Relaxed structures: SnSi4C5

In SnSi4C5, one Si atom in 16 (site 4 of 4) was replaced by Al or Ga. All runs used one cell of 40 atoms, in which the atoms and the lattice relaxed.

Al substituting for Si (site 4 of 4) in SnSi4C5 (R3m), 1 in 16, relaxed in PBEsol (VASP):
{"group": "R3m", "cell": {"a": 6.354, "c": 39.387}, "sites": [["Al", "3a", 0, 0, 0.9451], ["C", "3a", 0, 0, 0.136], ["C", "3a", 0, 0, 0.4062], ["C", "3a", 0, 0, 0.597], ["C", "3a", 0, 0, 0.8666], ["C", "3a", 0, 0, 0.995], ["C", "9b", 0.0001, 0.5, 0.136], ["C", "9b", 0.0012, 0.5006, 0.4065], ["C", "9b", 0.1669, 0.3339, 0.3261], ["C", "9b", 0.167, 0.334, 0.1994], ["C", "9b", 0.1728, 0.3455, 0.9298], ["Si", "3a", 0, 0, 0.0881], ["Si", "3a", 0, 0, 0.5486], ["Si", "3a", 0, 0, 0.8186], ["Si", "9b", 0.0039, 0.5019, 0.945], ["Si", "9b", 0.1668, 0.3336, 0.1517], ["Si", "9b", 0.1669, 0.3338, 0.4216], ["Si", "9b", 0.1677, 0.3354, 0.8823], ["Sn", "3a", 0, 0, 0.3504], ["Sn", "9b", 0.0012, 0.5006, 0.351]]}

Ga substituting for Si (site 4 of 4) in SnSi4C5 (R3m), 1 in 16, relaxed in PBEsol (VASP):
{"group": "R3m", "cell": {"a": 6.355, "c": 39.416}, "sites": [["C", "3a", 0, 0, 0.0939], ["C", "3a", 0, 0, 0.3641], ["C", "3a", 0, 0, 0.5045], ["C", "3a", 0, 0, 0.6335], ["C", "3a", 0, 0, 0.9031], ["C", "9b", 0.0005, 0.5003, 0.5072], ["C", "9b", 0.0007, 0.5003, 0.634], ["C", "9b", 0.0136, 0.5068, 0.9036], ["C", "9b", 0.1667, 0.3335, 0.6973], ["C", "9b", 0.1673, 0.3346, 0.4268], ["Ga", "3a", 0, 0, 0.5543], ["Si", "3a", 0, 0, 0.4119], ["Si", "3a", 0, 0, 0.6814], ["Si", "3a", 0, 0, 0.9515], ["Si", "9b", 0.0003, 0.5002, 0.6817], ["Si", "9b", 0.0004, 0.5002, 0.4118], ["Si", "9b", 0.002, 0.501, 0.9512], ["Si", "9b", 0.1682, 0.3365, 0.8882], ["Sn", "3a", 0, 0, 0.1497], ["Sn", "9b", 0.1677, 0.3354, 0.4823]]}
